Relaxed structures: W3MoTe8

The amount of As in W3MoTe8 was varied, by putting it in place of one Te atom (site 1 of 4) in cells of 36 and 12 atoms. In each cell the atoms and the lattice relaxed.

As substituting for Te (site 1 of 4) in W3MoTe8 (P-6m2), 4.17% As, relaxed in r2SCAN+rVV10:
{"group": "P31m", "cell": {"a": 6.127, "c": 28.058}, "sites": [["As", "1a", 0, 0, 0.061], ["Mo", "3c", 0, 0.3228, 0.0053], ["Te", "1a", 0, 0, 0.4345], ["Te", "1a", 0, 0, 0.5629], ["Te", "1a", 0, 0, 0.939], ["Te", "2b", "1/3", "2/3", 0.0674], ["Te", "2b", "1/3", "2/3", 0.4345], ["Te", "2b", "1/3", "2/3", 0.5629], ["Te", "2b", "1/3", "2/3", 0.9418], ["Te", "3c", 0, 0.3315, 0.1814], ["Te", "3c", 0, 0.3332, 0.6878], ["Te", "3c", 0, 0.3336, 0.8162], ["Te", "3c", 0, 0.334, 0.3097], ["W", "1a", 0, 0, 0.2458], ["W", "1a", 0, 0, 0.752], ["W", "2b", "1/3", "2/3", 0.2453], ["W", "2b", "1/3", "2/3", 0.7519], ["W", "3c", 0, 0.3333, 0.4987]]}

As substituting for Te (site 1 of 4) in W3MoTe8 (P-6m2), 4.17% As, relaxed in rVV10:
{"group": "P31m", "cell": {"a": 6.226, "c": 28.207}, "sites": [["As", "1a", 0, 0, 0.0611], ["Mo", "3c", 0, 0.3226, 0.0045], ["Te", "1a", 0, 0, 0.4341], ["Te", "1a", 0, 0, 0.5639], ["Te", "1a", 0, 0, 0.9375], ["Te", "2b", "1/3", "2/3", 0.0672], ["Te", "2b", "1/3", "2/3", 0.4341], ["Te", "2b", "1/3", "2/3", 0.564], ["Te", "2b", "1/3", "2/3", 0.9403], ["Te", "3c", 0, 0.3315, 0.1813], ["Te", "3c", 0, 0.3332, 0.6868], ["Te", "3c", 0, 0.3336, 0.8167], ["Te", "3c", 0, 0.334, 0.3111], ["W", "1a", 0, 0, 0.2464], ["W", "1a", 0, 0, 0.7518], ["W", "2b", "1/3", "2/3", 0.246], ["W", "2b", "1/3", "2/3", 0.7517], ["W", "3c", 0, 0.3336, 0.499]]}

As substituting for Te (site 1 of 4) in W3MoTe8 (P-6m2), 12.5% As, spin-polarized, relaxed in r2SCAN+rVV10 (doubtful: the cells may differ in a second way, such as a distortion that only some of them made, so their differences needn't come from the stated change):
12
Lattice="1.765 3.0591 0.1127 -3.5318 0.001 -0.1127 0.9717 0.561 27.4976" pbc="T T T"
Te 0.637 2.422 1.507
Te -1.242 1.337 4.905
W 0.466 2.323 6.781
Te -1.357 1.271 8.505
Te 0.295 2.224 12.084
W -1.528 1.171 13.809
Te 0.18 2.158 15.684
Te -1.698 1.074 19.106
W 0.01 2.06 20.986
Te -1.813 1.007 22.702
As 1.698 3.034 25.71
Mo -0.102 1.995 27.085

As substituting for Te (site 1 of 4) in W3MoTe8 (P-6m2), 12.5% As, spin-polarized, relaxed in rVV10 (doubtful: the cells may differ in a second way, such as a distortion that only some of them made, so their differences needn't come from the stated change):
12
Lattice="1.7951 3.1096 0.1219 -3.5906 0.0002 -0.1219 1.0532 0.6077 27.6992" pbc="T T T"
Te 0.689 2.485 1.579
Te -1.23 1.377 4.935
W 0.503 2.377 6.848
Te -1.354 1.305 8.597
Te 0.325 2.275 12.143
W -1.532 1.202 13.894
Te 0.201 2.203 15.805
Te -1.711 1.099 19.182
W 0.021 2.099 21.1
Te -1.836 1.027 22.84
As 1.821 3.138 25.928
Mo 0.004 2.089 27.322
